Relaxed structures: KNaWO2F4

The amount of N in KNaWO2F4 was varied, by putting it in place of one O atom (site 1 of 2) in cells of 36 and 18 atoms. In each cell the atoms and the lattice relaxed.

KNaWO2F4 (P4/nmm), relaxed in HSE06:
{"group": "P4/nmm", "origin": 2, "cell": {"a": 6.045, "c": 8.316}, "sites": [["F", "8j", 0.025, 0.025, 0.2357], ["K", "2a", 0.25, 0.75, 0], ["Na", "2c", 0.25, 0.25, 0.7259], ["O", "2c", 0.25, 0.25, 0.0233], ["O", "2c", 0.25, 0.25, 0.4548], ["W", "2c", 0.25, 0.25, 0.2438]]}

KNaWO2F4 (P4/nmm), relaxed in r2SCAN+D3(BJ):
{"group": "P4/nmm", "origin": 2, "cell": {"a": 5.928, "c": 8.258}, "sites": [["F", "8j", 0.0204, 0.0204, 0.236], ["K", "2a", 0.25, 0.75, 0], ["Na", "2c", 0.25, 0.25, 0.7284], ["O", "2c", 0.25, 0.25, 0.0212], ["O", "2c", 0.25, 0.25, 0.4583], ["W", "2c", 0.25, 0.25, 0.2448]]}

N substituting for O (site 1 of 2) in KNaWO2F4 (P4/nmm), 12.5% N, spin-polarized, relaxed in HSE06:
{"group": "I4mm", "cell": {"a": 8.492, "c": 16.914}, "sites": [["F", "8d", 0, 0.2263, 0.3671], ["F", "8d", 0, 0.2276, 0.8655], ["F", "8d", 0, 0.2732, 0.6318], ["F", "8d", 0, 0.2734, 0.1318], ["K", "8c", 0.2464, 0.2464, 0.7516], ["N", "2a", 0, 0, 0.9767], ["Na", "2a", 0, 0, 0.1226], ["Na", "2a", 0, 0, 0.6068], ["Na", "4b", 0, 0.5, 0.3898], ["O", "2a", 0, 0, 0.2626], ["O", "2a", 0, 0, 0.4748], ["O", "2a", 0, 0, 0.7633], ["O", "4b", 0, 0.5, 0.0241], ["O", "4b", 0, 0.5, 0.2362], ["W", "2a", 0, 0, 0.371], ["W", "2a", 0, 0, 0.8748], ["W", "4b", 0, 0.5, 0.128]]}

N substituting for O (site 1 of 2) in KNaWO2F4 (P4/nmm), 12.5% N, spin-polarized, relaxed in PBEsol:
{"group": "I4mm", "cell": {"a": 8.465, "c": 16.809}, "sites": [["F", "8d", 0, 0.2275, 0.3663], ["F", "8d", 0, 0.2286, 0.8638], ["F", "8d", 0, 0.272, 0.6333], ["F", "8d", 0, 0.2723, 0.1333], ["K", "8c", 0.2473, 0.2473, 0.7515], ["N", "2a", 0, 0, 0.9764], ["Na", "2a", 0, 0, 0.1204], ["Na", "2a", 0, 0, 0.6078], ["Na", "4b", 0, 0.5, 0.3893], ["O", "2a", 0, 0, 0.2601], ["O", "2a", 0, 0, 0.4754], ["O", "2a", 0, 0, 0.76], ["O", "4b", 0, 0.5, 0.024], ["O", "4b", 0, 0.5, 0.2394], ["W", "2a", 0, 0, 0.3701], ["W", "2a", 0, 0, 0.873], ["W", "4b", 0, 0.5, 0.1295]]}

N substituting for O (site 1 of 2) in KNaWO2F4 (P4/nmm), 12.5% N, spin-polarized, relaxed in r2SCAN:
{"group": "I4mm", "cell": {"a": 8.408, "c": 16.755}, "sites": [["F", "8d", 0, 0.229, 0.3675], ["F", "8d", 0, 0.2302, 0.8643], ["F", "8d", 0, 0.2706, 0.6324], ["F", "8d", 0, 0.2707, 0.1324], ["K", "8c", 0.2479, 0.2479, 0.7513], ["N", "2a", 0, 0, 0.9773], ["Na", "2a", 0, 0, 0.1215], ["Na", "2a", 0, 0, 0.6101], ["Na", "4b", 0, 0.5, 0.3878], ["O", "2a", 0, 0, 0.2615], ["O", "2a", 0, 0, 0.477], ["O", "2a", 0, 0, 0.7607], ["O", "4b", 0, 0.5, 0.0229], ["O", "4b", 0, 0.5, 0.2383], ["W", "2a", 0, 0, 0.3717], ["W", "2a", 0, 0, 0.874], ["W", "4b", 0, 0.5, 0.1283]]}

N substituting for O (site 1 of 2) in KNaWO2F4 (P4/nmm), 12.5% N, spin-polarized, relaxed in r2SCAN+D3(BJ):
{"group": "I4mm", "cell": {"a": 8.36, "c": 16.66}, "sites": [["F", "8d", 0, 0.23, 0.3681], ["F", "8d", 0, 0.2312, 0.8647], ["F", "8d", 0, 0.2695, 0.6319], ["F", "8d", 0, 0.2696, 0.1319], ["K", "8c", 0.2482, 0.2482, 0.7513], ["N", "2a", 0, 0, 0.9783], ["Na", "2a", 0, 0, 0.1217], ["Na", "2a", 0, 0, 0.6113], ["Na", "4b", 0, 0.5, 0.387], ["O", "2a", 0, 0, 0.2616], ["O", "2a", 0, 0, 0.4782], ["O", "2a", 0, 0, 0.7606], ["O", "4b", 0, 0.5, 0.0218], ["O", "4b", 0, 0.5, 0.2384], ["W", "2a", 0, 0, 0.3724], ["W", "2a", 0, 0, 0.8745], ["W", "4b", 0, 0.5, 0.1277]]}

N substituting for O (site 1 of 2) in KNaWO2F4 (P4/nmm), 25% N, spin-polarized, relaxed in HSE06:
18
Lattice="5.9833 0 0 0 5.9833 0 0 0 8.5369" pbc="T T T"
O 0 2.992 0.261
F 1.362 1.63 2.024
F 4.621 1.63 2.024
F 1.362 4.354 2.024
F 4.621 4.354 2.024
W 0 2.992 2.087
Na 2.992 0 2.235
O 0 2.992 3.846
N 2.992 0 4.701
Na 0 2.992 6.121
W 2.992 0 6.426
F 1.626 1.366 6.58
F 4.357 1.366 6.58
F 1.626 4.618 6.58
F 4.357 4.618 6.58
O 2.992 0 8.31
K 0 0 8.483
K 2.992 2.992 8.483

N substituting for O (site 1 of 2) in KNaWO2F4 (P4/nmm), 25% N, spin-polarized, relaxed in PBEsol:
18
Lattice="5.9655 0 0 0 5.9655 0 0 0 8.4749" pbc="T T T"
O 0 2.983 0.2
F 1.365 1.618 1.981
F 4.601 1.618 1.981
W 0 2.983 2.043
F 1.365 4.347 1.981
F 4.601 4.347 1.981
Na 2.983 0 2.253
O 0 2.983 3.818
N 2.983 0 4.661
Na 0 2.983 6.09
W 2.983 0 6.399
F 1.615 1.367 6.553
F 4.35 1.367 6.553
F 1.615 4.598 6.553
F 4.35 4.598 6.553
O 2.983 0 8.298
K 0 0 8.424
K 2.983 2.983 8.424

N substituting for O (site 1 of 2) in KNaWO2F4 (P4/nmm), 25% N, spin-polarized, relaxed in r2SCAN:
18
Lattice="5.9331 0 0 0 5.9331 0 0 0 8.4349" pbc="T T T"
O 0 2.967 0.213
F 1.365 1.602 1.985
F 4.568 1.602 1.985
F 1.365 4.331 1.985
F 4.568 4.331 1.985
W 0 2.967 2.053
Na 2.967 0 2.206
O 0 2.967 3.821
N 2.967 0 4.616
Na 0 2.967 6.094
W 2.967 0 6.347
F 1.599 1.367 6.509
F 4.334 1.367 6.509
F 1.599 4.566 6.509
F 4.334 4.566 6.509
O 2.967 0 8.245
K 0 0 8.389
K 2.967 2.967 8.389

N substituting for O (site 1 of 2) in KNaWO2F4 (P4/nmm), 25% N, spin-polarized, relaxed in r2SCAN+D3(BJ):
18
Lattice="5.9007 0 0 0 5.9007 0 0 0 8.3782" pbc="T T T"
O 0 2.95 0.208
F 1.363 1.587 1.98
F 4.538 1.587 1.98
W 0 2.95 2.049
F 1.363 4.313 1.98
F 4.538 4.313 1.98
Na 2.95 0 2.182
O 0 2.95 3.815
N 2.95 0 4.563
Na 0 2.95 6.07
W 2.95 0 6.293
F 1.585 1.366 6.456
F 4.316 1.366 6.456
F 1.585 4.535 6.456
F 4.316 4.535 6.456
O 2.95 0 8.19
K 0 0 8.335
K 2.95 2.95 8.335
